Relaxed structures: Nb2MoCN2

In Nb2MoCN2, one Nb atom in 8 (next to 3 C and 3 N) was replaced by Sb, Hf or Pb. All runs used one cell of 24 atoms, in which the atoms and the lattice relaxed.

Nb2MoCN2 (P3m1), relaxed in r2SCAN:
{"group": "P3m1", "cell": {"a": 2.941, "c": 8.593}, "sites": [["C", "1b", "1/3", "2/3", 0.3438], ["Mo", "1c", "2/3", "1/3", 0.4995], ["N", "1b", "1/3", "2/3", 0.662], ["N", "1b", "1/3", "2/3", 0.9962], ["Nb", "1c", "2/3", "1/3", 0.1675], ["Nb", "1c", "2/3", "1/3", 0.8311]]}

Nb2MoCN2 (P3m1), relaxed in r2SCAN+rVV10+SOC:
{"group": "P3m1", "cell": {"a": 2.935, "c": 8.582}, "sites": [["C", "1b", "1/3", "2/3", 0.3438], ["Mo", "1c", "2/3", "1/3", 0.4996], ["N", "1b", "1/3", "2/3", 0.662], ["N", "1b", "1/3", "2/3", 0.9961], ["Nb", "1c", "2/3", "1/3", 0.1675], ["Nb", "1c", "2/3", "1/3", 0.8311]]}

Nb2MoCN2 (P3m1), relaxed in HSE06:
{"group": "P3m1", "cell": {"a": 2.92, "c": 8.549}, "sites": [["C", "1b", "1/3", "2/3", 0.3448], ["Mo", "1c", "2/3", "1/3", 0.4999], ["N", "1b", "1/3", "2/3", 0.6612], ["N", "1b", "1/3", "2/3", 0.9958], ["Nb", "1c", "2/3", "1/3", 0.1673], ["Nb", "1c", "2/3", "1/3", 0.8311]]}

Sb substituting for Nb (next to 3 C and 3 N) in Nb2MoCN2 (P3m1), 1 in 8, relaxed in r2SCAN:
{"group": "P3m1", "cell": {"a": 5.892, "c": 8.706}, "sites": [["C", "1b", "1/3", "2/3", 0.6602], ["C", "3d", 0.3482, 0.1741, 0.6474], ["Mo", "1a", 0, 0, 0.4934], ["Mo", "3d", 0.5009, 0.0017, 0.4993], ["N", "1b", "1/3", "2/3", 0.0018], ["N", "1b", "1/3", "2/3", 0.3395], ["N", "3d", 0.3351, 0.1675, 0.3384], ["N", "3d", 0.348, 0.174, 0.0161], ["Nb", "1a", 0, 0, 0.169], ["Nb", "3d", 0.5001, 0.0001, 0.8346], ["Nb", "3d", 0.5011, 0.0023, 0.171], ["Sb", "1a", 0, 0, 0.8159]]}

Sb substituting for Nb (next to 3 C and 3 N) in Nb2MoCN2 (P3m1), 1 in 8, relaxed in PBEsol:
{"group": "P3m1", "cell": {"a": 5.857, "c": 8.65}, "sites": [["C", "1b", "1/3", "2/3", 0.6603], ["C", "3d", 0.349, 0.1745, 0.648], ["Mo", "1a", 0, 0, 0.4933], ["Mo", "3d", 0.5008, 0.0016, 0.4989], ["N", "1b", "1/3", "2/3", 0.0021], ["N", "1b", "1/3", "2/3", 0.339], ["N", "3d", 0.335, 0.1675, 0.338], ["N", "3d", 0.3483, 0.1742, 0.0157], ["Nb", "1a", 0, 0, 0.1691], ["Nb", "3d", 0.5, 0, 0.8347], ["Nb", "3d", 0.501, 0.002, 0.171], ["Sb", "1a", 0, 0, 0.8173]]}

Sb substituting for Nb (next to 3 C and 3 N) in Nb2MoCN2 (P3m1), 1 in 8, relaxed in r2SCAN+rVV10+SOC:
{"group": "P3m1", "cell": {"a": 5.88, "c": 8.693}, "sites": [["C", "1b", "1/3", "2/3", 0.6602], ["C", "3d", 0.348, 0.174, 0.6476], ["Mo", "1a", 0, 0, 0.4934], ["Mo", "3d", 0.5008, 0.0017, 0.4993], ["N", "1b", "1/3", "2/3", 0.002], ["N", "1b", "1/3", "2/3", 0.3394], ["N", "3d", 0.335, 0.1675, 0.3382], ["N", "3d", 0.3477, 0.1739, 0.0158], ["Nb", "1a", 0, 0, 0.169], ["Nb", "3d", 0.5, 0.0001, 0.8346], ["Nb", "3d", 0.5011, 0.0022, 0.171], ["Sb", "1a", 0, 0, 0.8164]]}

Sb substituting for Nb (next to 3 C and 3 N) in Nb2MoCN2 (P3m1), 1 in 8, relaxed in HSE06:
{"group": "P3m1", "cell": {"a": 5.849, "c": 8.652}, "sites": [["C", "1b", "1/3", "2/3", 0.6597], ["C", "3d", 0.3483, 0.1742, 0.6471], ["Mo", "1a", 0, 0, 0.4935], ["Mo", "3d", 0.5009, 0.0019, 0.499], ["N", "1b", "1/3", "2/3", 0.0018], ["N", "1b", "1/3", "2/3", 0.3399], ["N", "3d", 0.3352, 0.1676, 0.3389], ["N", "3d", 0.3478, 0.1739, 0.0158], ["Nb", "1a", 0, 0, 0.169], ["Nb", "3d", 0.5001, 0.0001, 0.8347], ["Nb", "3d", 0.5011, 0.0023, 0.171], ["Sb", "1a", 0, 0, 0.8168]]}

Hf substituting for Nb (next to 3 C and 3 N) in Nb2MoCN2 (P3m1), 1 in 8, relaxed in r2SCAN:
{"group": "P3m1", "cell": {"a": 5.899, "c": 8.611}, "sites": [["C", "1b", "1/3", "2/3", 0.6571], ["C", "3d", 0.3354, 0.1677, 0.6533], ["Hf", "1a", 0, 0, 0.834], ["Mo", "1a", 0, 0, 0.4993], ["Mo", "3d", 0.5006, 0.0012, 0.5], ["N", "1b", "1/3", "2/3", 0.0028], ["N", "1b", "1/3", "2/3", 0.3378], ["N", "3d", 0.3343, 0.1671, 0.007], ["N", "3d", 0.3343, 0.1672, 0.3381], ["Nb", "1a", 0, 0, 0.1701], ["Nb", "3d", 0.0005, 0.5003, 0.8322], ["Nb", "3d", 0.5004, 0.0008, 0.1689]]}

Hf substituting for Nb (next to 3 C and 3 N) in Nb2MoCN2 (P3m1), 1 in 8, relaxed in PBEsol:
{"group": "P3m1", "cell": {"a": 5.862, "c": 8.55}, "sites": [["C", "1b", "1/3", "2/3", 0.6579], ["C", "3d", 0.336, 0.168, 0.6543], ["Hf", "1a", 0, 0, 0.834], ["Mo", "1a", 0, 0, 0.4993], ["Mo", "3d", 0.5006, 0.0011, 0.4997], ["N", "1b", "1/3", "2/3", 0.0023], ["N", "1b", "1/3", "2/3", 0.3375], ["N", "3d", 0.3343, 0.1671, 0.3378], ["N", "3d", 0.335, 0.1675, 0.0065], ["Nb", "1a", 0, 0, 0.1699], ["Nb", "3d", 0.0002, 0.5001, 0.8325], ["Nb", "3d", 0.5004, 0.0008, 0.169]]}

Hf substituting for Nb (next to 3 C and 3 N) in Nb2MoCN2 (P3m1), 1 in 8, relaxed in r2SCAN+rVV10+SOC:
{"group": "P3m1", "cell": {"a": 5.886, "c": 8.598}, "sites": [["C", "1b", "1/3", "2/3", 0.6572], ["C", "3d", 0.3353, 0.1676, 0.6536], ["Hf", "1a", 0, 0, 0.834], ["Mo", "1a", 0, 0, 0.4993], ["Mo", "3d", 0.5006, 0.0012, 0.5], ["N", "1b", "1/3", "2/3", 0.0028], ["N", "1b", "1/3", "2/3", 0.3378], ["N", "3d", 0.3342, 0.1671, 0.0068], ["N", "3d", 0.3344, 0.1672, 0.3381], ["Nb", "1a", 0, 0, 0.17], ["Nb", "3d", 0.0005, 0.5003, 0.8323], ["Nb", "3d", 0.5004, 0.0008, 0.1689]]}

Hf substituting for Nb (next to 3 C and 3 N) in Nb2MoCN2 (P3m1), 1 in 8, relaxed in HSE06:
{"group": "P3m1", "cell": {"a": 5.86, "c": 8.57}, "sites": [["C", "1b", "1/3", "2/3", 0.6564], ["C", "3d", 0.3358, 0.1679, 0.652], ["Hf", "1a", 0, 0, 0.8342], ["Mo", "1a", 0, 0, 0.4987], ["Mo", "3d", 0.5006, 0.0012, 0.4996], ["N", "1b", "1/3", "2/3", 0.003], ["N", "1b", "1/3", "2/3", 0.3385], ["N", "3d", 0.3345, 0.1672, 0.3388], ["N", "3d", 0.3347, 0.1674, 0.0077], ["Nb", "1a", 0, 0, 0.1704], ["Nb", "3d", 0.0004, 0.5002, 0.8324], ["Nb", "3d", 0.5004, 0.0008, 0.169]]}

Pb substituting for Nb (next to 3 C and 3 N) in Nb2MoCN2 (P3m1), 1 in 8, relaxed in r2SCAN:
{"group": "P3m1", "cell": {"a": 5.914, "c": 8.745}, "sites": [["C", "1b", "1/3", "2/3", 0.6603], ["C", "3d", 0.3529, 0.1765, 0.6432], ["Mo", "1a", 0, 0, 0.4907], ["Mo", "3d", 0.5011, 0.0023, 0.4987], ["N", "1b", "1/3", "2/3", 0.0015], ["N", "1b", "1/3", "2/3", 0.3385], ["N", "3d", 0.3357, 0.1679, 0.3383], ["N", "3d", 0.3517, 0.1759, 0.0198], ["Nb", "1a", 0, 0, 0.1709], ["Nb", "3d", 0.5008, 0.0017, 0.834], ["Nb", "3d", 0.5012, 0.0025, 0.1714], ["Pb", "1a", 0, 0, 0.8222]]}

Pb substituting for Nb (next to 3 C and 3 N) in Nb2MoCN2 (P3m1), 1 in 8, relaxed in PBEsol:
{"group": "P3m1", "cell": {"a": 5.877, "c": 8.689}, "sites": [["C", "1b", "1/3", "2/3", 0.6605], ["C", "3d", 0.3542, 0.1771, 0.6442], ["Mo", "1a", 0, 0, 0.4905], ["Mo", "3d", 0.501, 0.0021, 0.4982], ["N", "1b", "1/3", "2/3", 0.0017], ["N", "1b", "1/3", "2/3", 0.3382], ["N", "3d", 0.3355, 0.1678, 0.3382], ["N", "3d", 0.3524, 0.1762, 0.0194], ["Nb", "1a", 0, 0, 0.1706], ["Nb", "3d", 0.5009, 0.0018, 0.8342], ["Nb", "3d", 0.5011, 0.0022, 0.1714], ["Pb", "1a", 0, 0, 0.8221]]}

Pb substituting for Nb (next to 3 C and 3 N) in Nb2MoCN2 (P3m1), 1 in 8, relaxed in r2SCAN+rVV10+SOC:
{"group": "P3m1", "cell": {"a": 5.9, "c": 8.733}, "sites": [["C", "1b", "1/3", "2/3", 0.6604], ["C", "3d", 0.353, 0.1765, 0.6434], ["Mo", "1a", 0, 0, 0.4907], ["Mo", "3d", 0.5011, 0.0021, 0.4986], ["N", "1b", "1/3", "2/3", 0.0016], ["N", "1b", "1/3", "2/3", 0.3385], ["N", "3d", 0.3357, 0.1679, 0.3383], ["N", "3d", 0.3517, 0.1758, 0.0195], ["Nb", "1a", 0, 0, 0.1706], ["Nb", "3d", 0.501, 0.0019, 0.8342], ["Nb", "3d", 0.5012, 0.0024, 0.1715], ["Pb", "1a", 0, 0, 0.8213]]}

Pb substituting for Nb (next to 3 C and 3 N) in Nb2MoCN2 (P3m1), 1 in 8, relaxed in HSE06:
{"group": "P3m1", "cell": {"a": 5.871, "c": 8.689}, "sites": [["C", "1b", "1/3", "2/3", 0.6597], ["C", "3d", 0.3527, 0.1763, 0.6431], ["Mo", "1a", 0, 0, 0.4908], ["Mo", "3d", 0.5011, 0.0023, 0.4985], ["N", "1b", "1/3", "2/3", 0.0015], ["N", "1b", "1/3", "2/3", 0.339], ["N", "3d", 0.3357, 0.1678, 0.3388], ["N", "3d", 0.3515, 0.1757, 0.0193], ["Nb", "1a", 0, 0, 0.1707], ["Nb", "3d", 0.5008, 0.0015, 0.8343], ["Nb", "3d", 0.5013, 0.0025, 0.1714], ["Pb", "1a", 0, 0, 0.8221]]}
